Relaxed structures: ScCoFeGe2

Films of ScCoFeGe2 with (100) faces were cut to different thicknesses. Each has the bulk's composition, and bare surfaces. The in-plane lattice was held at the bulk's, and all atoms relaxed.

ScCoFeGe2 (I-4m2), relaxed in PBEsol:
{"group": "I-4m2", "cell": {"a": 3.856, "c": 9.725}, "sites": [["Co", "2d", 0, 0.5, 0.75], ["Fe", "2c", 0, 0.5, 0.25], ["Ge", "4e", 0, 0, 0.3741], ["Sc", "2a", 0, 0, 0]]}

The (100) surface of ScCoFeGe2 (I-4m2), 3.9 Å film, spin-polarized, relaxed in PBEsol:
10
Lattice="3.8562 0 0 0 9.7251 0 0 0 14.9281" pbc="T T F"
Ge 1.928 1.071 5.657
Fe 0 2.333 6.228
Ge 1.928 8.281 6.493
Sc 1.928 5.221 7.261
Co 0 7.407 7.41
Co 1.928 2.544 7.518
Sc 0 0.359 7.667
Ge 0 3.419 8.435
Fe 1.928 7.195 8.7
Ge 0 5.933 9.271

The (100) surface of ScCoFeGe2 (I-4m2), 3.9 Å film, spin-polarized, relaxed in r2SCAN (doubtful):
10
Lattice="3.886 0 0 0 9.7122 0 0 0 14.9281" pbc="T T F"
Ge 1.943 1.001 5.665
Fe 0 2.377 6.049
Ge 1.943 8.243 6.555
Sc 1.943 5.228 7.259
Co 1.943 2.575 7.457
Co 0 7.431 7.471
Sc 0 0.372 7.669
Ge 0 3.387 8.373
Fe 1.943 7.233 8.879
Ge 0 5.857 9.264

The (100) surface of ScCoFeGe2 (I-4m2), 5.8 Å film, spin-polarized, relaxed in PBEsol:
15
Lattice="3.8562 0 0 0 9.7251 0 0 0 16.8562" pbc="T T F"
Ge 1.928 8.267 6.058
Ge 1.928 1.019 6.409
Co 0 7.305 6.53
Sc 1.928 5.398 6.644
Fe 0 2.139 6.936
Co 1.928 2.404 8.428
Ge 0 3.864 8.428
Ge 0 6.24 8.428
Fe 1.928 7.438 8.428
Sc 0 9.598 8.428
Fe 0 2.139 9.92
Sc 1.928 5.398 10.212
Co 0 7.305 10.326
Ge 1.928 1.019 10.447
Ge 1.928 8.267 10.798

The (100) surface of ScCoFeGe2 (I-4m2), 7.7 Å film, spin-polarized, relaxed in PBEsol (doubtful):
20
Lattice="3.8562 0 0 0 9.7251 0 0 0 18.7842" pbc="T T F"
Ge 1.928 1.052 6.01
Ge 1.928 8.244 6.296
Fe 0 2.293 6.461
Sc 1.928 5.326 6.91
Co 0 7.285 7.016
Co 1.928 2.425 7.956
Sc 0 0.036 8.061
Ge 0 3.711 8.308
Fe 1.928 7.325 8.542
Ge 0 6.066 8.926
Ge 1.928 1.203 9.858
Fe 0 2.463 10.243
Ge 1.928 8.574 10.476
Sc 1.928 4.898 10.723
Co 0 7.288 10.828
Co 1.928 2.423 11.768
Sc 0 0.463 11.875
Fe 1.928 7.156 12.324
Ge 0 3.381 12.489
Ge 0 5.915 12.774

The (100) surface of ScCoFeGe2 (I-4m2), 7.7 Å film, spin-polarized, relaxed in r2SCAN (doubtful):
20
Lattice="3.886 0 0 0 9.7122 0 0 0 18.7842" pbc="T T F"
Ge 1.943 8.239 5.864
Ge 1.943 1.03 5.996
Fe 0 2.329 6.464
Co 0 7.376 6.811
Sc 1.943 5.06 6.916
Co 1.943 2.415 7.955
Sc 0 0.028 8.213
Fe 1.943 7.405 8.181
Ge 0 3.707 8.503
Ge 0 6.116 8.784
Ge 1.943 1.26 10
Ge 1.943 8.563 10.282
Fe 0 2.549 10.603
Sc 1.943 4.884 10.571
Co 0 7.271 10.829
Sc 0 0.204 11.868
Co 1.943 2.52 11.973
Fe 1.943 7.185 12.321
Ge 0 5.886 12.788
Ge 0 3.383 12.92
